Relaxed structures: Ta2NbN3

Superlattices of Ta2NbN3 and Ta2NbC3 were built with (0001) interfaces. Each has n planes of N and then n of C, and n was varied. Each stands free: its atoms and lattice relaxed, so the two kinds of layer share one in-plane lattice. The two pure crystals are given unstrained, in the same structure.

Ta2NbN3 (P-62m), relaxed in PBEsol (Quantum ESPRESSO):
{"group": "P-62m", "cell": {"a": 5.071, "c": 2.866}, "sites": [["N", "3f", 0, 0.3378, 0], ["Nb", "1b", 0, 0, 0.5], ["Ta", "2d", "1/3", "2/3", 0.5]]}

Ta4Nb2C3N3 (P-62m), 2 + 2 superlattice, relaxed in PBEsol (Quantum ESPRESSO):
{"group": "P-62m", "cell": {"a": 5.156, "c": 11.415}, "sites": [["C", "6i", 0, 0.3347, 0.1279], ["N", "6i", 0, 0.3381, 0.3785], ["Nb", "1a", 0, 0, 0], ["Nb", "1b", 0, 0, 0.5], ["Nb", "2e", 0, 0, 0.2495], ["Ta", "2c", "1/3", "2/3", 0], ["Ta", "2d", "1/3", "2/3", 0.5], ["Ta", "4h", "1/3", "2/3", 0.2488]]}
